Crystal record: Ca3CdO4 (Pmmm)

This crystal was derived from Mg3CdO4 (Pmmm) by replacing Mg by Ca.

HSE06: hybrid DFT (our DFT code), gave the structure
r2SCAN: meta-GGA DFT (our DFT code), relaxed for itself
RPA@r2SCAN: random-phase approximation (VASP), at the HSE06 geometry
MACE-MPA-0: machine-learned potential, relaxed for itself

Computing times, on virtual CPUs of a shared AMD EPYC server
Method | k-points | One run
HSE06 (our DFT code) | 10×8×6 | 43 s on 6 CPUs
HSE06 (VASP) | 5×3×3 | not given
r2SCAN (our DFT code) | 11×8×6 | 62 s on 1 CPU
r2SCAN (our DFT code, second run) | 11×8×6 | 30 s on 1 CPU
M06 (VASP) | 6×5×3 | not given
RPA@r2SCAN (VASP) | n/a | not given
MACE-MPA-0 | n/a | under 1 s on 1 CPU
One run is the wall time to compute the 8-atom cell from scratch, at fixed geometry with those k-points, plus any analysis of its bands, orbitals and charges, which differs between methods. Semilocal runs correct the energies, forces and stresses of HSE06 (VASP) for a coarse k-mesh, and a single run's time leaves them out. The RPA's time for a cell covers about twenty starts of its program, on the primitive cell and several k-meshes, which count as one run.

The RPA's numerical error is about 5 meV per atom in a crystal with a clear gap and 15 in one without, or at times three times that, so it doesn't resolve smaller differences.

data_Ca3CdO4
_symmetry_space_group_name_H-M 'Pmmm'
_symmetry_Int_Tables_number 47
_cell_length_a 3.382
_cell_length_b 4.775
_cell_length_c 6.72
_cell_angle_alpha 90
_cell_angle_beta 90
_cell_angle_gamma 90
loop_
_atom_site_label
_atom_site_fract_x
_atom_site_fract_y
_atom_site_fract_z
O1 0 0.5 0
O2 0 0.5 0.5
O3 0.5 0 0.2491
Ca1 0 0 0
Ca2 0.5 0.5 0.2535
Cd1 0 0 0.5

Ca has 6 O at 2.37 to 2.40 Å; Cd has 6 O at 2.39 Å.

Property | Method and value
Band gap (eV) | HSE06 gives 3.68, r2SCAN gives 2.83
Formation energy (eV/atom) | HSE06 gives −2.523, r2SCAN gives −2.739, RPA@r2SCAN gives −2.754, MACE-MPA-0 gives −2.628
Volume per atom (Å³) | HSE06 gives 13.57, r2SCAN gives 13.55, MACE-MPA-0 gives 13.95
Bulk modulus (GPa) | MACE-MPA-0 gives 107
Harmonic-mean electron mass (m_e) | r2SCAN gives 0.372
Shear modulus (GPa) | MACE-MPA-0 gives 64

In HSE06 the gap is indirect; the conduction edge is mainly Cd s and O s.

At 0 K, PBEsol in our DFT code finds no imaginary vibration at the zone centre.